Relaxed structures: AlP

In AlP, one P atom in 27 was replaced by Cl or Sb. All runs used one cell of 54 atoms, in which the atoms and the lattice relaxed.

AlP (F-43m), relaxed in HSE06 (our DFT code):
{"group": "F-43m", "cell": {"a": 5.476}, "sites": [["Al", "4a", 0, 0, 0], ["P", "4d", 0.25, 0.25, 0.75]]}

AlP (F-43m), relaxed in PBE0-1/3 (VASP):
{"group": "F-43m", "cell": {"a": 5.454}, "sites": [["Al", "4a", 0, 0, 0], ["P", "4d", 0.25, 0.25, 0.75]]}

Cl substituting for P in AlP (F-43m), 1 in 27, relaxed in HSE06 (our DFT code):
{"group": "F-43m", "cell": {"a": 16.44}, "sites": [["Al", "4a", 0, 0, 0], ["Al", "16e", 0.1571, 0.1571, 0.6571], ["Al", "16e", "1/6", "1/6", "1/3"], ["Al", "24f", 0, 0, 0.3341], ["Al", "48h", 0.0008, 0.1667, 0.1667], ["Cl", "4d", 0.25, 0.25, 0.75], ["P", "16e", 0.0832, 0.0832, 0.0832], ["P", "16e", 0.0834, 0.0834, 0.4166], ["P", "24g", 0.0835, 0.25, 0.25], ["P", "48h", 0.0827, 0.0827, 0.7512]]}

Cl substituting for P in AlP (F-43m), 1 in 27, relaxed in PBEsol (our DFT code):
{"group": "F-43m", "cell": {"a": 16.422}, "sites": [["Al", "4a", 0, 0, 0], ["Al", "16e", 0.1572, 0.1572, 0.6572], ["Al", "16e", 0.1666, 0.1666, 0.3334], ["Al", "24f", 0, 0, 0.3341], ["Al", "48h", 0.0009, 0.1667, 0.1667], ["Cl", "4d", 0.25, 0.25, 0.75], ["P", "16e", 0.0832, 0.0832, 0.0832], ["P", "16e", 0.0834, 0.0834, 0.4166], ["P", "24g", 0.0835, 0.25, 0.25], ["P", "48h", 0.0826, 0.0826, 0.7514]]}

Cl substituting for P in AlP (F-43m), 1 in 27, relaxed in r2SCAN (our DFT code):
{"group": "F-43m", "cell": {"a": 16.449}, "sites": [["Al", "4a", 0, 0, 0], ["Al", "16e", 0.1571, 0.1571, 0.6571], ["Al", "16e", 0.1667, 0.1667, 0.3333], ["Al", "24f", 0, 0, 0.3341], ["Al", "48h", 0.0008, 0.1667, 0.1667], ["Cl", "4d", 0.25, 0.25, 0.75], ["P", "16e", 0.0832, 0.0832, 0.0832], ["P", "16e", 0.0834, 0.0834, 0.4166], ["P", "24g", 0.0835, 0.25, 0.25], ["P", "48h", 0.0828, 0.0828, 0.7512]]}

Cl substituting for P in AlP (F-43m), 1 in 27, relaxed in PBE0-1/3 (VASP):
{"group": "F-43m", "cell": {"a": 16.367}, "sites": [["Al", "4a", 0, 0, 0], ["Al", "16e", 0.158, 0.158, 0.658], ["Al", "16e", 0.1665, 0.1665, 0.3335], ["Al", "24f", 0, 0, 0.334], ["Al", "48h", 0.0008, 0.1667, 0.1667], ["Cl", "4d", 0.25, 0.25, 0.75], ["P", "16e", 0.0833, 0.0833, 0.0833], ["P", "16e", 0.0833, 0.0833, 0.4167], ["P", "24g", 0.0835, 0.25, 0.25], ["P", "48h", 0.0827, 0.0827, 0.7511]]}

Sb substituting for P in AlP (F-43m), 1 in 27, relaxed in HSE06 (our DFT code):
{"group": "F-43m", "cell": {"a": 16.503}, "sites": [["Al", "4a", 0, 0, 0], ["Al", "16e", 0.1603, 0.1603, 0.6603], ["Al", "16e", 0.1665, 0.1665, 0.3335], ["Al", "24f", 0, 0, 0.3332], ["Al", "48h", 0.0003, 0.1668, 0.1668], ["P", "16e", 0.0832, 0.0832, 0.4168], ["P", "16e", 0.0833, 0.0833, 0.0833], ["P", "24g", 0.0835, 0.25, 0.25], ["P", "48h", 0.0818, 0.0818, 0.7504], ["Sb", "4d", 0.25, 0.25, 0.75]]}

Sb substituting for P in AlP (F-43m), 1 in 27, relaxed in PBEsol (our DFT code):
{"group": "F-43m", "cell": {"a": 16.487}, "sites": [["Al", "4a", 0, 0, 0], ["Al", "16e", 0.1602, 0.1602, 0.6602], ["Al", "16e", 0.1665, 0.1665, 0.3335], ["Al", "24f", 0, 0, 0.3332], ["Al", "48h", 0.0003, 0.1668, 0.1668], ["P", "16e", 0.0832, 0.0832, 0.4168], ["P", "16e", 0.0833, 0.0833, 0.0833], ["P", "24g", 0.0836, 0.25, 0.25], ["P", "48h", 0.0818, 0.0818, 0.7505], ["Sb", "4d", 0.25, 0.25, 0.75]]}

Sb substituting for P in AlP (F-43m), 1 in 27, relaxed in r2SCAN (our DFT code):
{"group": "F-43m", "cell": {"a": 16.513}, "sites": [["Al", "4a", 0, 0, 0], ["Al", "16e", 0.1603, 0.1603, 0.6603], ["Al", "16e", 0.1665, 0.1665, 0.3335], ["Al", "24f", 0, 0, 0.3332], ["Al", "48h", 0.0003, 0.1668, 0.1668], ["P", "16e", 0.0832, 0.0832, 0.4168], ["P", "16e", 0.0833, 0.0833, 0.0833], ["P", "24g", 0.0835, 0.25, 0.25], ["P", "48h", 0.0818, 0.0818, 0.7504], ["Sb", "4d", 0.25, 0.25, 0.75]]}

Sb substituting for P in AlP (F-43m), 1 in 27, relaxed in optB86b-vdW (VASP):
{"group": "F-43m", "cell": {"a": 16.544}, "sites": [["Al", "4a", 0, 0, 0], ["Al", "16e", 0.1601, 0.1601, 0.6601], ["Al", "16e", 0.1665, 0.1665, 0.3335], ["Al", "24f", 0, 0, 0.3332], ["Al", "48h", 0.0003, 0.1668, 0.1668], ["P", "16e", 0.0832, 0.0832, 0.4168], ["P", "16e", 0.0833, 0.0833, 0.0833], ["P", "24g", 0.0835, 0.25, 0.25], ["P", "48h", 0.0818, 0.0818, 0.7504], ["Sb", "4d", 0.25, 0.25, 0.75]]}

Sb substituting for P in AlP (F-43m), 1 in 27, relaxed in r2SCAN+rVV10 (our DFT code):
{"group": "F-43m", "cell": {"a": 16.486}, "sites": [["Al", "4a", 0, 0, 0], ["Al", "16e", 0.1603, 0.1603, 0.6603], ["Al", "16e", 0.1665, 0.1665, 0.3335], ["Al", "24f", 0, 0, 0.3332], ["Al", "48h", 0.0003, 0.1668, 0.1668], ["P", "16e", 0.0832, 0.0832, 0.4168], ["P", "16e", 0.0833, 0.0833, 0.0833], ["P", "24g", 0.0835, 0.25, 0.25], ["P", "48h", 0.0818, 0.0818, 0.7504], ["Sb", "4d", 0.25, 0.25, 0.75]]}

Sb substituting for P in AlP (F-43m), 1 in 27, relaxed in PBE0-1/3 (VASP):
{"group": "F-43m", "cell": {"a": 16.435}, "sites": [["Al", "4a", 0, 0, 0], ["Al", "16e", 0.1602, 0.1602, 0.6602], ["Al", "16e", 0.1665, 0.1665, 0.3335], ["Al", "24f", 0, 0, 0.3332], ["Al", "48h", 0.0003, 0.1668, 0.1668], ["P", "16e", 0.0832, 0.0832, 0.4168], ["P", "16e", 0.0833, 0.0833, 0.0833], ["P", "24g", 0.0835, 0.25, 0.25], ["P", "48h", 0.0818, 0.0818, 0.7504], ["Sb", "4d", 0.25, 0.25, 0.75]]}
